Crystal record: Hf3Zr3PtCu (R3)

This crystal was built from Zr6PtPd (Pm-3) by making a 1 + 1 superlattice of Zr and Hf (111) planes, then replacing Pd by Cu.

How was it computed?
Structure relaxed by r2SCAN in a DFT program. Relaxed separately: the hybrid HSE06 and PBEsol.

Computing times, on virtual CPUs of a shared AMD EPYC server
Method | k-points | One run
r2SCAN | 7×7×7 | 2.3 min on 1 CPU
PBEsol | 7×7×7 | 88 s on 1 CPU
r2SCAN+rVV10 | 7×7×7 | 96 s on 1 CPU
HSE06 | 6×6×6 | 88 s on 8 CPUs
HSE12s+SOC | 6×6×6 | 7.3 min on 16 CPUs
One run is the wall time to compute the 8-atom cell from scratch, at fixed geometry with those k-points, plus any analysis of its bands, orbitals and charges, which differs between methods.

r2SCAN: This metal's shear constants change too much with the k-mesh or smearing to give. HSE06 tends to make a metal's bands too wide and its moments too large, so a GGA is often nearer to measurement. The density of states is a broadened average over interpolated bands, and can be 20% or more from the value at the Fermi level itself.

Where are the atoms?
The crystal is trigonal (R3). Its primitive cell in JSON:
{"lattice_angstrom": [[3.8245, 2.2081, 3.1236], [3.8245, -2.2081, -3.1236], [0.0, 4.4161, -3.1236]], "species": ["Hf", "Hf", "Hf", "Zr", "Zr", "Zr", "Cu", "Pt"], "fractional": [[0.4982, 0.7481, 0.9991], [0.0009, 0.5018, 0.7481], [0.2519, 0.9991, 0.5018], [0.4975, 0.2501, 0.9989], [0.0011, 0.5025, 0.2501], [0.7499, 0.9989, 0.5025], [0.0014, 0.9986, 0.9986], [0.4991, 0.5009, 0.5009]]}

What does the calculation predict?
Method | Formation energy (eV/atom) | Volume per atom (Å³) | Bulk modulus (GPa) | Density of states at E_F (states/eV per atom)
r2SCAN | −0.261 | 19.78 | 126 | 1.07
HSE06 | −0.234 | 19.93 | 128 | 0.73
PBEsol | −0.268 | 19.20 | 131 | 1.18

It has no band gap in r2SCAN, and the states at the Fermi level are mainly Zr d and Hf d. It has none in HSE06 or HSE12s+SOC either.

What is known of its stability?
At 0 K, PBEsol finds no imaginary vibration at the zone centre, though the machine-learned potential PET-OMat-S finds a vibration that is very soft or unstable.